Crystal record: Ti5Rh (P4/mmm)

This crystal was modelled from Ti5Pd (P4/mmm) by replacing Pd by Rh.

Our DFT code relaxed the cell in r2SCAN, with our DFT code's soft PAW datasets, plane waves to 500 eV, Gaussian smearing of 0.1 eV. A copy was also relaxed with PBEsol (our DFT code).

Computing times, on virtual CPUs of a shared Intel Xeon server
Method | k-points | One run
r2SCAN (our DFT code) | 12×12×3 | 56 s on 1 CPU
PBEsol (our DFT code) | 12×12×3 | 33 s on 1 CPU
rSCAN (GPAW) | 12×12×3 | not given
HSE06 (our DFT code) | 10×10×3 | 69 s on 4 CPUs
HISS+SOC (our DFT code) | 10×10×3 | 3.2 min on 12 CPUs
One run is the wall time to compute the 6-atom cell from scratch, at fixed geometry with those k-points, plus any analysis of its bands, orbitals and charges, which differs between methods.

The plasma energy is the unscreened one, from the bands' slopes on the Fermi surface, which was sampled on a fine grid of its own, and not on the k-mesh. It is not the plasmon's energy, which is shifted by transitions between bands. Among metals that have been measured, Drude fits to optical data mostly come within 10% of such values for simple and noble metals. They are up to about 40% lower for transition metals and their compounds, and lower still for strongly correlated ones. The mean over directions is a root mean square, and can be far from the value in any one direction: here the values in the basal plane and along c differ by a factor of up to 2.0. The resistivity is only the part that phonons cause in a perfect, ordered crystal, by the Boltzmann equation with harmonic phonons and no thermal expansion. In tests, half of 74 compounds measured 1.1 to 2 times r2SCAN's value, or 1.2 to 2.1 times PBEsol's, in part from their defects. A quarter measured more, carbides often several times as much, and a few about a third less than was computed. With a mean free path under about 3 nm a real metal's resistivity begins to saturate. That is left out, and may be why PBEsol puts titanium's and vanadium's about 25% high. Vanadium's is 60% high in r2SCAN, which makes its coupling too strong. The mean over directions is the inverse of the mean conductivity, and is near a polycrystal's value.

Formation energy (eV/atom): r2SCAN gives −0.288, PBEsol gives −0.274
Volume per atom (Å³): r2SCAN gives 16.33, PBEsol gives 15.82
Resistivity from phonons at 300 K (mean over directions), in μΩ cm: r2SCAN gives 61.2, PBEsol gives 66.2
Drude plasma energy (mean over directions), in eV: r2SCAN gives 4.22, PBEsol gives 4.36

It has no band gap in r2SCAN, and the states at the Fermi level are mainly Ti d. It has none in HSE06 or HISS+SOC either.

At 0 K, r2SCAN finds no imaginary vibration in a supercell of 192 atoms.

The crystal is tetragonal (P4/mmm). Its primitive cell in POSCAR format:
Ti5Rh
1.0
3.0327 0 0
0 3.0327 0
0 0 10.6524
Ti Rh
5 1
Direct
0 0 0
0 0 0.351
0 0 0.649
0.5 0.5 0.1818
0.5 0.5 0.8182
0.5 0.5 0.5